Relaxed structures: Mo4SeTe7

In Mo4SeTe7, one Mo atom in 12 (site 4 of 4) was replaced by In or W. All runs used one cell of 36 atoms, in which the atoms and the lattice relaxed.

In substituting for Mo (site 4 of 4) in Mo4SeTe7 (P3m1), 1 in 12, relaxed in rev-vdW-DF2 (VASP):
{"group": "P31m", "cell": {"a": 6.126, "c": 27.9}, "sites": [["In", "1a", 0, 0, 0.8763], ["Mo", "1a", 0, 0, 0.368], ["Mo", "2b", "1/3", "2/3", 0.368], ["Mo", "2b", "1/3", "2/3", 0.8763], ["Mo", "3c", 0, 0.6675, 0.6205], ["Mo", "3c", 0, 0.6677, 0.1322], ["Se", "3c", 0, 0.6666, 0.3114], ["Te", "1a", 0, 0, 0.0666], ["Te", "1a", 0, 0, 0.1973], ["Te", "1a", 0, 0, 0.5554], ["Te", "1a", 0, 0, 0.686], ["Te", "2b", "1/3", "2/3", 0.0673], ["Te", "2b", "1/3", "2/3", 0.197], ["Te", "2b", "1/3", "2/3", 0.5556], ["Te", "2b", "1/3", "2/3", 0.6855], ["Te", "3c", 0, 0.6353, 0.9458], ["Te", "3c", 0, 0.6354, 0.8069], ["Te", "3c", 0, 0.6666, 0.4337]]}

W substituting for Mo (site 4 of 4) in Mo4SeTe7 (P3m1), 1 in 12, relaxed in rev-vdW-DF2 (VASP):
{"group": "P31m", "cell": {"a": 6.072, "c": 27.861}, "sites": [["Mo", "1a", 0, 0, 0.3688], ["Mo", "2b", "1/3", "2/3", 0.3688], ["Mo", "2b", "1/3", "2/3", 0.876], ["Mo", "3c", 0, 0.6668, 0.6227], ["Mo", "3c", 0, 0.6668, 0.1295], ["Se", "3c", 0, 0.6667, 0.3115], ["Te", "1a", 0, 0, 0.0639], ["Te", "1a", 0, 0, 0.1951], ["Te", "1a", 0, 0, 0.5572], ["Te", "1a", 0, 0, 0.6884], ["Te", "2b", "1/3", "2/3", 0.064], ["Te", "2b", "1/3", "2/3", 0.1951], ["Te", "2b", "1/3", "2/3", 0.5573], ["Te", "2b", "1/3", "2/3", 0.6883], ["Te", "3c", 0, 0.666, 0.9417], ["Te", "3c", 0, 0.666, 0.8104], ["Te", "3c", 0, 0.6667, 0.4348], ["W", "1a", 0, 0, 0.876]]}
